Crystal record: Eu2Rh2Al8Si3Ge (I4mm)

This crystal was modelled from EuRhAl4Si2 (P4/mmm) by replacing 25% of the Si by Ge in an ordered pattern.

We optimised the atoms and lattice with plane-wave PBEsol in VASP, keeping the symmetry. We then ran r2SCAN (VASP) on the result. For comparison we relaxed it with the machine-learned potential MACE-MPA-0.

Computing times, on virtual CPUs of a shared Intel Xeon server
Method | k-points | One run
PBEsol (VASP) | 5×5×5 | 3.6 min on 16 CPUs
r2SCAN (VASP) | 5×5×5 | 45 min on 2 CPUs
MACE-MPA-0 | n/a | under 1 s on 1 CPU
One run is the wall time to compute the 16-atom cell from scratch, at fixed geometry with those k-points, plus any analysis of its bands, orbitals and charges, which differs between methods.

PBEsol: Without U the 4f levels lie too near the Fermi level. r2SCAN: Without U the 4f levels lie too near the Fermi level. The spins were started parallel, and another order may lie lower.

The crystal is tetragonal (I4mm). Its primitive cell in POSCAR format:
Eu2Rh2Al8Si3Ge
1.0
-4.1542 4.1542 0
-4.1542 -4.1542 0
4.1542 0 8.2167
Al Ge Si Rh Eu
8 1 3 2 2
Direct
0.4193 0.9193 0.3329
0.9136 0.4136 0.3329
0.5845 0.0845 0.6695
0.085 0.585 0.6695
0.9136 0.9193 0.3329
0.4193 0.4136 0.3329
0.085 0.0845 0.6695
0.5845 0.585 0.6695
0.0715 0.5715 0.1431
0.5706 0.0706 0.1412
0.4292 0.9292 0.8585
0.9273 0.4273 0.8547
0.2504 0.2504 0.5008
0.7504 0.7504 0.5008
0.9978 0.9978 0.9956
0.4978 0.4978 0.9956

At 0 K, MACE-MPA-0 finds no imaginary vibration in a supercell of 64 atoms.

Property | PBEsol | MACE-MPA-0 | r2SCAN
Formation energy (eV/atom) | −0.621 | −0.589 | n/a
Spin moment per atom (μB) | 0.85 | n/a | 0.86
Volume per atom (Å³) | 17.72 | 18.22 | n/a
Bulk modulus (GPa) | n/a | 82 | n/a

It has no band gap in PBEsol, and the states at the Fermi level are mainly Eu f.